Relaxed structures: ScIr3

In ScIr3, one Sc atom in 8 was replaced by Nb or Hf. All runs used one cell of 32 atoms, in which the atoms and the lattice relaxed.

Nb substituting for Sc in ScIr3 (Pm-3m), 1 in 8, relaxed in r2SCAN:
{"group": "Pm-3m", "cell": {"a": 7.831}, "sites": [["Ir", "12i", 0, 0.248, 0.248], ["Ir", "12j", 0.2493, 0.2493, 0.5], ["Nb", "1a", 0, 0, 0], ["Sc", "1b", 0.5, 0.5, 0.5], ["Sc", "3c", 0, 0.5, 0.5], ["Sc", "3d", 0, 0, 0.5]]}

Nb substituting for Sc in ScIr3 (Pm-3m), 1 in 8, relaxed in PBEsol:
{"group": "Pm-3m", "cell": {"a": 7.787}, "sites": [["Ir", "12i", 0, 0.2483, 0.2483], ["Ir", "12j", 0.2494, 0.2494, 0.5], ["Nb", "1a", 0, 0, 0], ["Sc", "1b", 0.5, 0.5, 0.5], ["Sc", "3c", 0, 0.5, 0.5], ["Sc", "3d", 0, 0, 0.5]]}

Nb substituting for Sc in ScIr3 (Pm-3m), 1 in 8, relaxed in HSE06:
{"group": "Pm-3m", "cell": {"a": 7.804}, "sites": [["Ir", "12i", 0, 0.2476, 0.2476], ["Ir", "12j", 0.2494, 0.2494, 0.5], ["Nb", "1a", 0, 0, 0], ["Sc", "1b", 0.5, 0.5, 0.5], ["Sc", "3c", 0, 0.5, 0.5], ["Sc", "3d", 0, 0, 0.5]]}

Hf substituting for Sc in ScIr3 (Pm-3m), 1 in 8, relaxed in r2SCAN:
{"group": "Pm-3m", "cell": {"a": 7.843}, "sites": [["Hf", "1a", 0, 0, 0], ["Ir", "12i", 0, 0.2505, 0.2505], ["Ir", "12j", 0.2497, 0.2497, 0.5], ["Sc", "1b", 0.5, 0.5, 0.5], ["Sc", "3c", 0, 0.5, 0.5], ["Sc", "3d", 0, 0, 0.5]]}

Hf substituting for Sc in ScIr3 (Pm-3m), 1 in 8, relaxed in PBEsol:
{"group": "Pm-3m", "cell": {"a": 7.8}, "sites": [["Hf", "1a", 0, 0, 0], ["Ir", "12i", 0, 0.2507, 0.2507], ["Ir", "12j", 0.2498, 0.2498, 0.5], ["Sc", "1b", 0.5, 0.5, 0.5], ["Sc", "3c", 0, 0.5, 0.5], ["Sc", "3d", 0, 0, 0.5]]}

Hf substituting for Sc in ScIr3 (Pm-3m), 1 in 8, relaxed in HSE06:
{"group": "Pm-3m", "cell": {"a": 7.818}, "sites": [["Hf", "1a", 0, 0, 0], ["Ir", "12i", 0, 0.2505, 0.2505], ["Ir", "12j", 0.2496, 0.2496, 0.5], ["Sc", "1b", 0.5, 0.5, 0.5], ["Sc", "3c", 0, 0.5, 0.5], ["Sc", "3d", 0, 0, 0.5]]}
